Relaxed structures: TiB

Biaxial strain was applied to TiB in the (001) plane. Positive strain is tensile. The atoms and the rest of the lattice relaxed, so that the only stress is the imposed one.

TiB (Pnma), -1.6% biaxial strain in the (001) plane, relaxed in PBEsol (GPAW):
{"group": "Pnma", "cell": {"a": 5.964, "b": 2.986, "c": 4.559}, "sites": [["B", "4c", 0.0306, 0.25, 0.5987], ["Ti", "4c", 0.1762, 0.25, 0.1221]]}

TiB (Pnma), -0.8% biaxial strain in the (001) plane, relaxed in PBEsol (GPAW):
{"group": "Pnma", "cell": {"a": 6.012, "b": 3.01, "c": 4.543}, "sites": [["B", "4c", 0.0304, 0.25, 0.5994], ["Ti", "4c", 0.1768, 0.25, 0.1219]]}

TiB (Pnma), +0.8% biaxial strain in the (001) plane, relaxed in PBEsol (GPAW):
{"group": "Pnma", "cell": {"a": 6.109, "b": 3.058, "c": 4.514}, "sites": [["B", "4c", 0.0299, 0.25, 0.6006], ["Ti", "4c", 0.1779, 0.25, 0.1216]]}

TiB (Pnma), +1.6% biaxial strain in the (001) plane, relaxed in PBEsol (GPAW):
{"group": "Pnma", "cell": {"a": 6.158, "b": 3.083, "c": 4.501}, "sites": [["B", "4c", 0.0297, 0.25, 0.6011], ["Ti", "4c", 0.1784, 0.25, 0.1214]]}

TiB (Pnma), +1.6% biaxial strain in the (001) plane, other dimensions held, relaxed in PBEsol (GPAW):
{"group": "Pnma", "cell": {"a": 6.158, "b": 3.083, "c": 4.528}, "sites": [["B", "4c", 0.0297, 0.25, 0.6004], ["Ti", "4c", 0.1783, 0.25, 0.1218]]}
